Relaxed structures: CrN

In CrN, one Cr atom in 12 was replaced by Fe, Co or W. All runs used one cell of 24 atoms, in which the atoms and the lattice relaxed.

CrN (I4/m), relaxed in HSE06 (doubtful: the cells may differ in a second way, such as a distortion that only some of them made, so their differences needn't come from the stated change):
{"group": "I4/m", "cell": {"a": 7.476, "c": 3.044}, "sites": [["Cr", "8h", 0.1361, 0.3145, 0], ["N", "8h", 0.0968, 0.7498, 0]]}

CrN (I4/m), relaxed in HSE12 (doubtful: the cells may differ in a second way, such as a distortion that only some of them made, so their differences needn't come from the stated change):
{"group": "I4/m", "cell": {"a": 7.514, "c": 2.956}, "sites": [["Cr", "8h", 0.1384, 0.3146, 0], ["N", "8h", 0.0943, 0.7553, 0]]}

Fe substituting for Cr in CrN (I4/m), 1 in 12, relaxed in r2SCAN:
24
Lattice="-3.7589 -3.7506 -4.6555 -3.7502 3.7419 -4.6555 3.7502 -3.7419 -4.6555" pbc="T T T"
N -1.869 -4.489 -10.863
Cr -1.382 -2.735 -10.884
N -3.009 -1.831 -10.882
Cr -4.77 -1.368 -10.847
Cr -1.045 -5.133 -9.311
N -0.75 -1.938 -9.311
Cr -2.375 -1.021 -9.311
N -5.588 -0.768 -9.311
N -1.869 -4.489 -7.758
Cr -4.77 -1.368 -7.775
Cr -1.382 -2.735 -7.738
N -3.009 -1.831 -7.74
Cr 0.998 -2.375 -6.219
N -0.739 -1.89 -6.199
Cr -2.357 -1.005 -6.179
N -1.87 0.738 -6.209
N 1.846 -3.016 -4.655
Fe -1.411 -2.744 -4.655
N -3.041 -1.838 -4.655
Cr -2.744 1.361 -4.655
Cr 0.998 -2.375 -3.092
N -0.739 -1.89 -3.112
Cr -2.357 -1.005 -3.132
N -1.87 0.738 -3.101

Fe substituting for Cr in CrN (I4/m), 1 in 12, relaxed in PBEsol:
24
Lattice="-3.7407 -3.7302 -4.6105 -3.7395 3.729 -4.6105 3.7395 -3.729 -4.6105" pbc="T T T"
N -1.88 -4.466 -10.759
Cr -1.37 -2.724 -10.774
N -3 -1.843 -10.775
Cr -4.749 -1.348 -10.745
Cr -1.032 -5.097 -9.221
N -0.742 -1.903 -9.221
Cr -2.37 -1.012 -9.221
N -5.585 -0.75 -9.221
N -1.88 -4.466 -7.683
Cr -1.37 -2.724 -7.668
N -3 -1.843 -7.667
Cr -4.749 -1.348 -7.697
Cr 0.994 -2.375 -6.156
N -0.733 -1.867 -6.141
Cr -2.354 -0.998 -6.122
N -1.845 0.735 -6.148
N 1.865 -3.006 -4.611
Fe -1.394 -2.726 -4.611
N -3.029 -1.846 -4.611
Cr -2.733 1.353 -4.611
Cr 0.994 -2.375 -3.065
N -0.733 -1.867 -3.08
Cr -2.354 -0.998 -3.099
N -1.845 0.735 -3.073

Fe substituting for Cr in CrN (I4/m), 1 in 12, relaxed in HSE06 (doubtful: the cells may differ in a second way, such as a distortion that only some of them made, so their differences needn't come from the stated change):
24
Lattice="-3.7755 -3.7505 -4.4984 -3.757 3.7321 -4.4984 3.757 -3.7321 -4.4984" pbc="T T T"
Cr -1.378 -2.683 -10.57
N -1.887 -4.449 -10.477
N -3.044 -1.877 -10.538
Cr -4.789 -1.391 -10.484
Cr -1.074 -5.201 -8.997
N -0.752 -1.97 -8.997
Cr -2.419 -1.072 -8.997
N -5.642 -0.79 -8.997
N -1.887 -4.449 -7.516
N -3.044 -1.877 -7.455
Cr -4.789 -1.391 -7.51
Cr -1.378 -2.683 -7.423
Cr 1.005 -2.326 -5.999
N -0.725 -1.8 -5.955
N -1.835 0.724 -6.02
Cr -2.348 -0.993 -5.941
N 1.865 -3.075 -4.498
Fe -1.446 -2.762 -4.498
N -3.071 -1.897 -4.498
Cr -2.763 1.351 -4.498
Cr -2.348 -0.993 -3.056
Cr 1.005 -2.326 -2.998
N -0.725 -1.8 -3.042
N -1.835 0.724 -2.977

Co substituting for Cr in CrN (I4/m), 1 in 12, relaxed in r2SCAN:
24
Lattice="-3.7555 -3.7524 -4.6654 -3.7491 3.7461 -4.6654 3.7491 -3.7461 -4.6654" pbc="T T T"
N -1.872 -4.488 -10.892
Cr -1.378 -2.733 -10.904
N -3.008 -1.827 -10.9
Cr -4.773 -1.374 -10.869
Cr -1.052 -5.132 -9.331
N -0.744 -1.946 -9.331
Cr -2.369 -1.026 -9.331
N -5.575 -0.793 -9.331
N -1.872 -4.488 -7.77
Cr -1.378 -2.733 -7.758
N -3.008 -1.827 -7.761
Cr -4.773 -1.374 -7.792
Cr 0.994 -2.376 -6.237
N -0.736 -1.883 -6.233
Cr -2.357 -1.006 -6.203
N -1.86 0.732 -6.231
N 1.829 -3.013 -4.665
Co -1.401 -2.755 -4.665
N -3.035 -1.79 -4.665
Cr -2.739 1.339 -4.665
Cr 0.994 -2.376 -3.094
N -0.736 -1.883 -3.098
Cr -2.357 -1.006 -3.128
N -1.86 0.732 -3.099

Co substituting for Cr in CrN (I4/m), 1 in 12, relaxed in PBEsol:
24
Lattice="-3.7357 -3.7282 -4.6303 -3.736 3.7285 -4.6303 3.736 -3.7285 -4.6303" pbc="T T T"
N -1.88 -4.462 -10.809
Cr -1.364 -2.72 -10.816
N -2.996 -1.836 -10.818
Cr -4.749 -1.351 -10.791
Cr -1.041 -5.09 -9.261
N -0.736 -1.91 -9.261
Cr -2.367 -1.017 -9.261
N -5.563 -0.775 -9.261
N -1.88 -4.462 -7.712
Cr -1.364 -2.72 -7.705
N -2.996 -1.836 -7.704
Cr -4.749 -1.351 -7.73
Cr 0.99 -2.377 -6.188
N -0.729 -1.858 -6.188
Cr -2.352 -1 -6.158
N -1.838 0.729 -6.181
N 1.844 -3 -4.63
Co -1.379 -2.732 -4.63
N -3.024 -1.795 -4.63
Cr -2.726 1.33 -4.63
Cr 0.99 -2.377 -3.073
N -0.729 -1.858 -3.073
Cr -2.352 -1 -3.102
N -1.838 0.729 -3.08

Co substituting for Cr in CrN (I4/m), 1 in 12, relaxed in HSE06 (doubtful: the cells may differ in a second way, such as a distortion that only some of them made, so their differences needn't come from the stated change):
24
Lattice="-3.7659 -3.7414 -4.5169 -3.7661 3.7416 -4.5169 3.7661 -3.7416 -4.5169" pbc="T T T"
Cr -1.369 -2.678 -10.594
N -3.038 -1.85 -10.582
N -1.877 -4.446 -10.536
Cr -4.802 -1.387 -10.515
Cr -1.082 -5.184 -9.034
N -0.745 -1.957 -9.034
Cr -2.413 -1.07 -9.034
N -5.631 -0.794 -9.034
Cr -4.802 -1.387 -7.553
N -1.877 -4.446 -7.532
Cr -1.369 -2.678 -7.473
N -3.038 -1.85 -7.485
Cr 1.005 -2.346 -6.037
N -0.709 -1.792 -6.017
Cr -2.338 -1.001 -5.981
N -1.828 0.713 -6.043
N 1.854 -3.071 -4.517
Co -1.429 -2.752 -4.517
N -3.063 -1.836 -4.517
Cr -2.77 1.341 -4.517
Cr -2.338 -1.001 -3.053
Cr 1.005 -2.346 -2.997
N -0.709 -1.792 -3.017
N -1.828 0.713 -2.991

Co substituting for Cr in CrN (I4/m), 1 in 12, relaxed in HSE12 (doubtful: the cells may differ in a second way, such as a distortion that only some of them made, so their differences needn't come from the stated change):
24
Lattice="-3.7836 -3.7505 -4.4719 -3.7591 3.7261 -4.4719 3.7591 -3.7261 -4.4719" pbc="T T T"
Cr -1.371 -2.646 -10.521
N -3.063 -1.875 -10.475
N -1.884 -4.449 -10.415
Cr -4.822 -1.412 -10.421
Cr -1.089 -5.211 -8.944
N -0.754 -1.993 -8.944
Cr -2.447 -1.085 -8.944
N -5.65 -0.826 -8.944
N -1.884 -4.449 -7.472
Cr -4.822 -1.412 -7.466
Cr -1.371 -2.646 -7.366
N -3.063 -1.875 -7.412
Cr 0.993 -2.323 -5.952
N -1.828 0.708 -5.994
N -0.718 -1.755 -5.937
Cr -2.366 -0.992 -5.911
N 1.874 -3.096 -4.472
Co -1.403 -2.779 -4.472
N -3.041 -1.859 -4.472
Cr -2.773 1.329 -4.472
Cr 0.993 -2.323 -2.992
N -0.718 -1.755 -3.007
Cr -2.366 -0.992 -3.032
N -1.828 0.708 -2.95

W substituting for Cr in CrN (I4/m), 1 in 12, relaxed in r2SCAN (doubtful):
24
Lattice="-3.7997 -3.8298 -4.6468 -3.7554 3.7852 -4.6468 3.7554 -3.7852 -4.6468" pbc="T T T"
Cr -4.805 -1.465 -10.857
N -1.882 -4.582 -10.845
Cr -1.424 -2.811 -10.838
N -3.052 -1.926 -10.823
Cr -1.05 -5.225 -9.294
N -0.763 -1.922 -9.294
Cr -2.398 -1.031 -9.294
N -5.715 -0.861 -9.294
N -3.052 -1.926 -7.764
N -1.882 -4.582 -7.742
Cr -1.424 -2.811 -7.75
Cr -4.805 -1.465 -7.73
N -0.725 -1.833 -6.277
Cr 1.009 -2.387 -6.178
Cr -2.4 -1.016 -6.239
N -1.928 0.741 -6.21
N 1.876 -3.046 -4.647
W -1.327 -2.843 -4.647
N -3.028 -1.827 -4.647
Cr -2.776 1.355 -4.647
Cr 1.009 -2.387 -3.116
Cr -2.4 -1.016 -3.055
N -1.928 0.741 -3.083
N -0.725 -1.833 -3.016

W substituting for Cr in CrN (I4/m), 1 in 12, relaxed in PBEsol:
24
Lattice="-3.8011 -3.8288 -4.5801 -3.7363 3.7638 -4.5801 3.7363 -3.7638 -4.5801" pbc="T T T"
N -1.916 -4.566 -10.696
Cr -1.414 -2.809 -10.683
N -3.049 -1.947 -10.671
Cr -4.795 -1.476 -10.695
Cr -1.066 -5.207 -9.16
N -0.763 -1.891 -9.16
Cr -2.404 -1.03 -9.16
N -5.733 -0.876 -9.16
N -1.916 -4.566 -7.624
Cr -1.414 -2.809 -7.637
N -3.049 -1.947 -7.649
Cr -4.795 -1.476 -7.625
N -0.723 -1.803 -6.186
Cr 0.999 -2.373 -6.101
Cr -2.405 -1.018 -6.145
N -1.887 0.724 -6.119
N 1.868 -3.029 -4.58
W -1.327 -2.848 -4.58
N -3.037 -1.865 -4.58
Cr -2.771 1.335 -4.58
Cr 0.999 -2.373 -3.059
N -0.723 -1.803 -2.974
Cr -2.405 -1.018 -3.015
N -1.887 0.724 -3.041

W substituting for Cr in CrN (I4/m), 1 in 12, relaxed in HSE06 (doubtful: the cells may differ in a second way, such as a distortion that only some of them made, so their differences needn't come from the stated change):
24
Lattice="-3.8094 -3.842 -4.4923 -3.7395 3.7719 -4.4923 3.7395 -3.7719 -4.4923" pbc="T T T"
N -1.937 -4.575 -10.469
Cr -1.439 -2.794 -10.481
N -3.081 -1.96 -10.482
Cr -4.848 -1.478 -10.504
Cr -1.108 -5.274 -8.985
N -0.753 -1.891 -8.985
Cr -2.409 -1.069 -8.985
N -5.765 -0.847 -8.985
N -1.937 -4.575 -7.5
Cr -1.439 -2.794 -7.489
N -3.081 -1.96 -7.487
Cr -4.848 -1.478 -7.465
N -0.689 -1.769 -6.078
Cr 1.001 -2.387 -5.981
Cr -2.383 -1.046 -6.036
N -1.865 0.709 -5.989
N 1.906 -3.09 -4.492
W -1.324 -2.841 -4.492
N -3.033 -1.857 -4.492
Cr -2.746 1.369 -4.492
Cr 1.001 -2.387 -3.003
N -1.865 0.709 -2.996
N -0.689 -1.769 -2.906
Cr -2.383 -1.046 -2.949
